Crystal record: MgCd2ZnSe4 (Amm2)

The starting structure is that of CdSe (F-43m), with 1/4 of the Cd replaced by Zn and 1/4 of the Cd replaced by Mg in one ordered arrangement.

Structure relaxed by PBEsol in the program VASP. Also run on that structure: the hybrid HSE06@PBE (GPAW) and r2SCAN (GPAW). Relaxed separately: the machine-learned potential PET-OMAD-S+D3(BJ).

Computing times, on virtual CPUs of a shared server
Method | k-points | One run
PBEsol (VASP) | 6×4×4 | not given
r2SCAN (GPAW) | 6×4×4 | 7.3 min on 2 CPUs
HSE06@PBE (GPAW) | 3×2×2 | 64 s on 2 CPUs
PET-OMAD-S+D3(BJ) | n/a | under 1 s on 1 CPU
One run is the wall time to compute the 8-atom cell from scratch, at fixed geometry with those k-points, plus any analysis of its bands, orbitals and charges, which differs between methods.

The crystal is orthorhombic (Amm2). Its primitive cell in fractional coordinates:
a, b, c = 4.195, 7.27, 7.27 Å; α, β, γ = 70.68°, 90°, 90°
Mg 0.5 0.4997 0.4997
Zn 0.5 0.9998 0.9998
Se 0.5 0.6412 0.126
Se 0 0.62 0.62
Se 0 0.1136 0.1136
Se 0.5 0.126 0.6412
Cd 0 0.4989 0.0009
Cd 0 0.0009 0.4989

Mg has 4 Se at 2.54 to 2.57 Å; Zn has 4 Se at 2.46 to 2.49 Å; Cd has 4 Se at 2.61 to 2.65 Å.

At 0 K, PBEsol finds no imaginary vibration at the zone centre.

Property | Method and value
Band gap (eV) | PBEsol gives 0.97, HSE06@PBE gives 1.97, r2SCAN gives 1.60
Formation energy (eV/atom) | PBEsol gives −0.738, PET-OMAD-S+D3(BJ) gives −0.672
Volume per atom (Å³) | PBEsol gives 26.15, PET-OMAD-S+D3(BJ) gives 25.27
Bulk modulus (GPa) | PBEsol gives 54, PET-OMAD-S+D3(BJ) gives 56
Harmonic-mean electron mass (m_e) | PBEsol gives 0.093
Harmonic-mean hole mass (m_e) | PBEsol gives 0.23

In PBEsol the gap is direct; the valence edge is mainly Se p; the conduction edge is mainly Se s, Cd s and Zn s. Local-orbital PBEsol in the program CP2K has no result, as its relaxation didn't settle in 14 steps.